Relaxed structures: CuGaTe2

The amount of Ge in CuGaTe2 was varied, by putting it in place of one Ga atom in cells of 40 and 16 atoms. In each cell the atoms and the lattice relaxed.

CuGaTe2 (I-42d), relaxed in WC (GPAW):
{"group": "I-42d", "cell": {"a": 5.989, "c": 11.962}, "sites": [["Cu", "4a", 0, 0, 0], ["Ga", "4b", 0, 0, 0.5], ["Te", "8d", 0.2354, 0.75, 0.125]]}

CuGaTe2 (I-42d), relaxed in r2SCAN+D3(BJ) (our DFT code):
{"group": "I-42d", "cell": {"a": 5.995, "c": 11.945}, "sites": [["Cu", "4a", 0, 0, 0], ["Ga", "4b", 0, 0, 0.5], ["Te", "8d", 0.2385, 0.75, 0.125]]}

Ge substituting for Ga in CuGaTe2 (I-42d), 10% Ge, relaxed in r2SCAN (our DFT code):
{"group": "I-4", "cell": {"a": 13.517, "c": 12.063}, "sites": [["Cu", "2b", 0, 0, 0.5], ["Cu", "2c", 0, 0.5, 0.25], ["Cu", "8g", 0.099, 0.6992, 0.9997], ["Cu", "8g", 0.1006, 0.2006, 0.7481], ["Ga", "2d", 0, 0.5, 0.75], ["Ga", "8g", 0.1008, 0.7001, 0.4997], ["Ga", "8g", 0.1014, 0.2013, 0.2522], ["Ge", "2a", 0, 0, 0], ["Te", "8g", 0.046, 0.352, 0.1256], ["Te", "8g", 0.0495, 0.84, 0.8693], ["Te", "8g", 0.0517, 0.8543, 0.3754], ["Te", "8g", 0.0537, 0.3483, 0.6241], ["Te", "8g", 0.2438, 0.7533, 0.1235]]}

Ge substituting for Ga in CuGaTe2 (I-42d), 10% Ge, relaxed in PBEsol (our DFT code):
{"group": "I-4", "cell": {"a": 13.409, "c": 11.992}, "sites": [["Cu", "2b", 0, 0, 0.5], ["Cu", "2c", 0, 0.5, 0.25], ["Cu", "8g", 0.099, 0.6992, 0], ["Cu", "8g", 0.1008, 0.2004, 0.7484], ["Ga", "2d", 0, 0.5, 0.75], ["Ga", "8g", 0.1006, 0.7002, 0.4999], ["Ga", "8g", 0.1011, 0.2013, 0.252], ["Ge", "2a", 0, 0, 0], ["Te", "8g", 0.0446, 0.3529, 0.1255], ["Te", "8g", 0.0487, 0.8391, 0.8699], ["Te", "8g", 0.0525, 0.8558, 0.3753], ["Te", "8g", 0.0554, 0.3476, 0.6244], ["Te", "8g", 0.2426, 0.7538, 0.1237]]}

Ge substituting for Ga in CuGaTe2 (I-42d), 10% Ge, relaxed in HSE06 (VASP):
{"group": "I-4", "cell": {"a": 13.566, "c": 12.076}, "sites": [["Cu", "2b", 0, 0, 0.5], ["Cu", "2c", 0, 0.5, 0.25], ["Cu", "8g", 0.0989, 0.6993, 0.9999], ["Cu", "8g", 0.1008, 0.2004, 0.7485], ["Ga", "2d", 0, 0.5, 0.75], ["Ga", "8g", 0.1005, 0.7001, 0.5], ["Ga", "8g", 0.1013, 0.2015, 0.2521], ["Ge", "2a", 0, 0, 0], ["Te", "8g", 0.0477, 0.3514, 0.1256], ["Te", "8g", 0.0504, 0.8422, 0.8697], ["Te", "8g", 0.0509, 0.8527, 0.3752], ["Te", "8g", 0.0525, 0.349, 0.6245], ["Te", "8g", 0.2455, 0.7524, 0.1235]]}

Ge substituting for Ga in CuGaTe2 (I-42d), 25% Ge, relaxed in r2SCAN (our DFT code):
16
Lattice="-3.0245 3.026 -6.0488 3.0245 -3.026 -6.0488 -6.0761 -6.0792 0" pbc="T T T"
Cu -0.007 -3.033 -9.037
Te -1.527 -1.596 -7.572
Te -4.615 -4.458 -7.508
Cu -3.033 -3.045 -6.05
Cu 3.019 -3.02 -6.05
Ga -6.023 -0.004 -6.048
Ga -0.04 -0.01 -6.048
Te -4.388 -1.453 -4.567
Te -1.674 1.439 -4.567
Te -4.507 -7.584 -4.542
Te -1.582 -4.56 -4.542
Ge -6.069 -3.046 -3.054
Cu -3.045 -6.072 -3.033
Ga -0.007 -3.033 -3.034
Te -4.499 -4.661 -1.459
Te -1.511 -1.443 -1.524

Ge substituting for Ga in CuGaTe2 (I-42d), 25% Ge, relaxed in PBEsol (our DFT code):
16
Lattice="-3.006 3.0047 -6.0098 3.006 -3.0047 -6.0098 -6.0219 -6.0193 0" pbc="T T T"
Ge -3.013 -6.017 -9
Cu -0.002 -3.007 -8.963
Te -4.594 -4.367 -7.469
Te -1.52 -1.591 -7.518
Cu -9.023 -3.017 -6.011
Cu -3.016 -3.008 -6.011
Ga -5.974 -0.012 -6.009
Ga -0.043 0.007 -6.009
Te -4.446 -7.517 -4.536
Te -1.581 -4.517 -4.536
Te -4.349 -1.451 -4.512
Te -1.668 1.446 -4.512
Cu -3.013 -6.017 -3.056
Ga -0.002 -3.007 -3.025
Te -4.439 -4.662 -1.459
Te -1.491 -1.419 -1.508

Ge substituting for Ga in CuGaTe2 (I-42d), 25% Ge, relaxed in WC (GPAW):
16
Lattice="-3.0029 3.0032 -6.0137 3.0029 -3.0032 -6.0137 -6.0306 -6.0311 0" pbc="T T T"
Cu -0.006 -3.009 -8.973
Te -4.579 -4.403 -7.474
Te -1.52 -1.601 -7.522
Cu -3.031 -9.025 -6.016
Cu -3.012 -3.025 -6.016
Ga -5.981 -0.006 -6.012
Ga -0.037 -0.006 -6.012
Te -4.453 -7.526 -4.518
Te -1.59 -4.524 -4.518
Te -4.341 -1.446 -4.534
Te -1.678 1.434 -4.534
Cu -3.021 -6.025 -3.027
Ge -6.024 -3.022 -3.037
Ga -0.006 -3.009 -3.017
Te -4.467 -4.643 -1.46
Te -1.496 -1.415 -1.508

Ge substituting for Ga in CuGaTe2 (I-42d), 25% Ge, relaxed in r2SCAN+D3(BJ) (our DFT code):
16
Lattice="-3.0064 3.0079 -6.0115 3.0064 -3.0079 -6.0115 -6.041 -6.044 0" pbc="T T T"
Cu -0.007 -3.015 -8.975
Te -4.591 -4.43 -7.461
Te -1.52 -1.589 -7.524
Cu -3.04 -9.043 -6.013
Cu -3.015 -3.031 -6.013
Ga -5.985 -0.004 -6.011
Ga -0.042 -0.01 -6.011
Te -4.481 -7.54 -4.514
Te -1.574 -4.534 -4.514
Te -4.358 -1.443 -4.539
Te -1.669 1.429 -4.539
Cu -3.028 -6.037 -3.018
Ge -6.034 -3.029 -3.037
Ga -0.007 -3.015 -3.016
Te -1.5 -1.433 -1.513
Te -4.47 -4.636 -1.449

Ge substituting for Ga in CuGaTe2 (I-42d), 25% Ge, relaxed in HSE06 (VASP):
16
Lattice="-3.0395 3.0414 -6.0597 3.0395 -3.0414 -6.0597 -6.0903 -6.0942 0" pbc="T T T"
Cu -0.003 -3.044 -9.043
Te -1.535 -1.571 -7.586
Te -4.635 -4.491 -7.525
Cu -3.056 -9.129 -6.063
Cu -3.04 -3.054 -6.063
Ga -6.041 0.003 -6.058
Ga -0.044 -0.009 -6.058
Te -4.542 -7.607 -4.556
Te -1.553 -4.576 -4.556
Te -4.431 -1.456 -4.566
Te -1.654 1.45 -4.566
Cu -3.048 -6.091 -3.052
Ge -6.087 -3.05 -3.047
Ga -0.003 -3.044 -3.043
Te -4.501 -4.651 -1.466
Te -1.51 -1.476 -1.526
